Relaxed structures: AgInTe2

The amount of Al in AgInTe2 was varied, by putting it in place of one In atom in cells of 40 and 16 atoms. In each cell the atoms and the lattice relaxed.

Al substituting for In in AgInTe2 (I-42d), 10% Al, relaxed in HSE06:
{"group": "I-4", "cell": {"a": 14.574, "c": 12.754}, "sites": [["Ag", "2b", 0, 0, 0.5], ["Ag", "2d", 0, 0.5, 0.75], ["Ag", "8g", 0.098, 0.3012, 0.0046], ["Ag", "8g", 0.101, 0.7981, 0.2504], ["Al", "2c", 0, 0.5, 0.25], ["In", "2a", 0, 0, 0], ["In", "8g", 0.0984, 0.7994, 0.7506], ["In", "8g", 0.0984, 0.3017, 0.4966], ["Te", "8g", 0.0481, 0.6422, 0.1336], ["Te", "8g", 0.0498, 0.1495, 0.3737], ["Te", "8g", 0.0507, 0.6492, 0.6239], ["Te", "8g", 0.0519, 0.151, 0.8764], ["Te", "8g", 0.2478, 0.7485, 0.8768]]}

Al substituting for In in AgInTe2 (I-42d), 10% Al, relaxed in PBEsol:
{"group": "I-4", "cell": {"a": 14.342, "c": 12.704}, "sites": [["Ag", "2b", 0, 0, 0.5], ["Ag", "2d", 0, 0.5, 0.75], ["Ag", "8g", 0.098, 0.3014, 0.0047], ["Ag", "8g", 0.1011, 0.7982, 0.25], ["Al", "2c", 0, 0.5, 0.25], ["In", "2a", 0, 0, 0], ["In", "8g", 0.0982, 0.7997, 0.7506], ["In", "8g", 0.0985, 0.3015, 0.4968], ["Te", "8g", 0.0463, 0.1478, 0.3736], ["Te", "8g", 0.0466, 0.6455, 0.1335], ["Te", "8g", 0.0523, 0.646, 0.624], ["Te", "8g", 0.0553, 0.1528, 0.8768], ["Te", "8g", 0.2489, 0.7497, 0.3765]]}

Al substituting for In in AgInTe2 (I-42d), 10% Al, relaxed in r2SCAN:
{"group": "I-4", "cell": {"a": 14.542, "c": 12.766}, "sites": [["Ag", "2b", 0, 0, 0.5], ["Ag", "2d", 0, 0.5, 0.75], ["Ag", "8g", 0.0978, 0.3013, 0.0049], ["Ag", "8g", 0.1012, 0.7981, 0.2503], ["Al", "2c", 0, 0.5, 0.25], ["In", "2a", 0, 0, 0], ["In", "8g", 0.0983, 0.7995, 0.7506], ["In", "8g", 0.0983, 0.3017, 0.4966], ["Te", "8g", 0.0476, 0.6431, 0.1339], ["Te", "8g", 0.0486, 0.1488, 0.3736], ["Te", "8g", 0.0514, 0.6481, 0.6238], ["Te", "8g", 0.0531, 0.1517, 0.8767], ["Te", "8g", 0.2488, 0.749, 0.8769]]}

Al substituting for In in AgInTe2 (I-42d), 25% Al, relaxed in HSE06:
16
Lattice="-3.2487 3.2486 6.3181 3.2487 -3.2486 6.3181 6.4991 6.4988 0" pbc="T T T"
Ag 0 3.249 3.184
In 3.25 6.498 3.17
Te 1.704 1.544 4.639
Te 4.871 4.872 4.768
In 0.043 0.014 6.317
In 6.455 -0.013 6.317
Ag -3.185 3.25 6.317
Ag 3.186 3.248 6.317
Te 1.649 -1.639 7.902
Te 4.85 1.64 7.902
Te -1.525 1.691 7.962
Te 1.526 4.807 7.962
Al 0 3.249 9.463
Ag 3.25 6.498 9.46
Te 1.545 1.705 10.957
Te 4.878 4.876 11.087

Al substituting for In in AgInTe2 (I-42d), 25% Al, relaxed in PBEsol:
16
Lattice="-3.1974 3.1979 6.2962 3.1974 -3.1979 6.2962 6.3963 6.3975 0" pbc="T T T"
Ag 0 3.198 3.174
In 3.199 6.397 3.157
Te 1.671 1.57 4.626
Te 4.79 4.739 4.748
In 0.034 0.008 6.296
In 6.362 -0.007 6.296
Ag -3.131 3.201 6.295
Ag 3.131 3.196 6.295
Te 1.674 -1.614 7.873
Te 4.721 1.615 7.873
Te -1.557 1.663 7.937
Te 1.557 4.734 7.937
Al 0 3.198 9.432
Ag 3.199 6.397 9.426
Te 1.527 1.629 10.922
Te 4.805 4.857 11.045

Al substituting for In in AgInTe2 (I-42d), 25% Al, relaxed in r2SCAN:
16
Lattice="-3.2423 3.2425 6.3213 3.2423 -3.2425 6.3213 6.4859 6.4863 0" pbc="T T T"
Ag 0 3.243 3.191
In 3.243 6.486 3.171
Te 1.702 1.555 4.64
Te 4.86 4.843 4.77
In 0.042 0.011 6.321
In 6.443 -0.01 6.321
Ag -3.175 3.243 6.32
Ag 3.175 3.242 6.32
Te 1.664 -1.637 7.907
Te 4.821 1.637 7.907
Te -1.537 1.689 7.967
Te 1.538 4.797 7.967
Al 0 3.243 9.467
Ag 3.243 6.486 9.461
Te 1.541 1.688 10.961
Te 4.869 4.886 11.092
